Relaxed structures: Fe3PtNi8

In Fe3PtNi8, every Fe atom was replaced by Mn, Co, Ru or Pd. Each began in the structure of Fe3PtNi8, and the atoms and the lattice relaxed within its symmetry.

Ru3PtNi8 (C2/m), held on the lattice of Fe3PtNi8, relaxed in PBEsol:
{"group": "C2/m", "cell": {"a": 8.685, "b": 5.018, "c": 6.116, "beta": 90.0}, "sites": [["Ni", "4e", 0.25, 0.25, 0], ["Ni", "4i", 0.1657, 0, 0.6704], ["Ni", "8j", 0.0834, 0.2474, 0.3377], ["Pt", "2b", 0, 0.5, 0], ["Ru", "2a", 0, 0, 0], ["Ru", "4i", 0.1712, 0.5, 0.6584]]}
